Computed properties of AuNbSi2 (P63mc)

AuNbSi2 was modelled from InVGe2 (P63mc; itself made from SiC by substitution) by replacing V by Nb, then replacing In by Tl, then replacing Ge by Si, then replacing Tl by Au.

How was it computed?
The geometry is from PBE (GPAW, 550 eV cutoff) under symmetry constraints. Values from the machine-learned potential PET-OMat-S and PBEsol (VASP) follow a separate relaxation.

Computing times, on virtual CPUs of a shared server
Method | k-points | One run
PBE (GPAW) | 12×12×2 | 2.3 min on 2 CPUs
PBEsol (VASP) | 12×12×2 | not given
TPSS (VASP) | 12×12×2 | not given
PET-OMat-S | n/a | under 1 s on 1 CPU
One run is the wall time to compute the 8-atom cell from scratch, at fixed geometry with those k-points, plus any analysis of its bands, orbitals and charges, which differs between methods.

The cell's proportions changed by 27% as it relaxed. The density of states is a broadened average over interpolated bands, and can be 20% or more from the value at the Fermi level itself.

Where are the atoms?
The crystal is hexagonal (P63mc). Its primitive cell in fractional coordinates:
a, b, c = 3.631, 3.631, 12.463 Å; α, β, γ = 90°, 90°, 120°
Nb 0.6667 0.3333 0.0103
Nb 0.3333 0.6667 0.5103
Si 0.6667 0.3333 0.7964
Si 0.3333 0.6667 0.2964
Si 0 0 0.3935
Si 0 0 0.8935
Au 0 0 0.6757
Au 0 0 0.1757

What does the calculation predict?
Method | Formation energy (eV/atom) | Volume per atom (Å³) | Bulk modulus (GPa) | Density of states at E_F (states/eV per atom)
PBE | 0.050 | 17.79 | n/a | 0.40
PET-OMat-S | 0.016 | 17.67 | 127 | n/a
PBEsol | 0.005 | 17.20 | n/a | 0.41

It has no band gap in PBE, and the states at the Fermi level are mainly Nb d.

What is known of its stability?
At 0 K, PET-OMat-S finds no imaginary vibration in a supercell of 32 atoms. In PBE it is unstable against its elements.